Relaxed structures: RuAs2

Films of RuAs2 with (100) faces were cut to different thicknesses. Each has the bulk's composition, and bare surfaces. The in-plane lattice was held at the bulk's, and all atoms relaxed.

The (100) surface of RuAs2 (Pnnm), 5.5 Å film, relaxed in PBE (GPAW):
6
Lattice="6.2406 0 0 0 3.0089 0 0 0 17.6198" pbc="T T F"
As 2.197 0 6.518
Ru 0.073 0 7.546
As 3.971 0 8.363
As 0.851 1.504 9.257
Ru 3.193 1.504 10.074
As 5.317 1.504 11.102

The (100) surface of RuAs2 (Pnnm), 8.2 Å film, relaxed in PBE (GPAW):
9
Lattice="6.2406 0 0 0 3.0089 0 0 0 20.3628" pbc="T T F"
As 2.166 0 6.485
Ru 0.038 0 7.552
As 3.911 0 8.338
As 0.862 1.504 9.217
Ru 3.12 1.504 10.181
As 5.378 1.504 11.146
As 2.33 0 12.024
Ru 6.202 0 12.811
As 4.075 0 13.878

The (100) surface of RuAs2 (Pnnm), 11.0 Å film, relaxed in PBE (GPAW):
12
Lattice="6.2406 0 0 0 3.0089 0 0 0 23.1058" pbc="T T F"
As 2.198 0 6.497
Ru 0.065 0 7.533
As 3.949 0 8.357
As 0.858 1.504 9.209
Ru 3.13 1.504 10.205
As 5.401 1.504 11.112
As 2.281 0 11.994
Ru 0.009 0 12.901
As 3.979 0 13.897
As 0.829 1.504 14.748
Ru 3.185 1.504 15.573
As 5.319 1.504 16.608

The (100) surface of RuAs2 (Pnnm), 13.7 Å film, relaxed in PBE (GPAW):
15
Lattice="6.2406 0 0 0 3.0089 0 0 0 25.8487" pbc="T T F"
As 2.175 0 6.494
Ru 0.045 0 7.541
As 3.931 0 8.35
As 0.839 1.504 9.215
Ru 3.109 1.504 10.195
As 5.376 1.504 11.123
As 2.286 0 11.99
Ru 0 0 12.924
As 3.955 0 13.859
As 0.865 1.504 14.725
Ru 3.131 1.504 15.654
As 5.402 1.504 16.633
As 2.31 0 17.499
Ru 6.195 0 18.307
As 4.065 0 19.355
